Trigonal Hf3V2Se9Te from first principles

The starting structure is that of HfSe2 (P-3m1), with 2/5 of the Hf replaced by V and 1/10 of the Se replaced by Te in one ordered arrangement.

r2SCAN+rVV10: meta-GGA DFT (our DFT code), gave the structure
HSE06: hybrid DFT (our DFT code), at the r2SCAN+rVV10 geometry
rVV10: plane-wave DFT (our DFT code), relaxed for itself

Computing times, on virtual CPUs of a shared Intel Xeon server
Method | k-points | One run
r2SCAN+rVV10 (our DFT code) | 11×11×1 | 2.3 min on 8 CPUs
rVV10 (our DFT code) | 11×11×1 | 3.3 min on 4 CPUs
r2SCAN (our DFT code) | 11×11×1 | 5.8 min on 2 CPUs
MS-B86bl (VASP) | 11×11×1 | not given
HSE06 (our DFT code) | 10×10×1 | 6.7 min on 16 CPUs
PBEsol+DMFT (w2dynamics) | 10×10×1 | not given
One run is the wall time to compute the 15-atom cell from scratch, at fixed geometry with those k-points, plus any analysis of its bands, orbitals and charges, which differs between methods. DMFT's k-points and times are for primitive cells, which can have fewer atoms, and one run covers its bands and all the iterations of its loop.

r2SCAN+rVV10 tends to overstate a metal's moments. HSE06 tends to make a metal's bands too wide and its moments too large, so a GGA is often nearer to measurement. The density of states is a broadened average over interpolated bands, and can be 20% or more from the value at the Fermi level itself. Bulk Hf3V2Se9Te was computed with parallel spins. At its relaxed geometry under rVV10, one antiparallel start ends within 15 meV per magnetic atom, so the true order is left open.

The crystal is trigonal (P3m1). Its primitive cell in extended XYZ format, in Å:
15
Lattice="3.6685 0 0 -1.8342 3.177 0 0 0 30.8726" pbc="T T T"
V 0 0 12.372
V 0 0 18.058
Se 1.834 1.059 4.765
Se 0 2.118 1.69
Se 1.834 1.059 10.954
Se 0 2.118 7.953
Se 1.834 1.059 16.732
Se 0 2.118 13.805
Se 1.834 1.059 23.108
Se 1.834 1.059 29.375
Se 0 2.118 26.297
Te 0 2.118 19.834
Hf 0 0 0.099
Hf 0 0 6.361
Hf 0 0 24.704

Formation energy (eV/atom): r2SCAN+rVV10 gives −1.198, rVV10 gives −0.955
Spin moment per atom (μB): r2SCAN+rVV10 gives 0.15, HSE06 gives 0.17, rVV10 gives 0.15
Volume per atom (Å³): r2SCAN+rVV10 gives 23.99, rVV10 gives 24.46
Density of states within 0.4 eV of E_F (states/eV per atom): r2SCAN+rVV10 gives 0.32, HSE06 gives 0.13, rVV10 gives 0.43

It has no band gap in r2SCAN+rVV10, and the states at the Fermi level are mainly V d. It has none in HSE06 either. Dynamical mean-field theory (PBEsol+DMFT in w2dynamics; U = 4.9 eV and J = 0.64 eV on V d; a static U of 3 eV on Se p and 2 eV on Te p) describes the paramagnet at 600 K. Such results depend on U and J, and some true Mott insulators stay metals. The paramagnet is a metal whose quasiparticles are damped, so its mass enhancement is rough. It has a mass enhancement of 2.1 and unscreened d moments of up to 1.2 μB.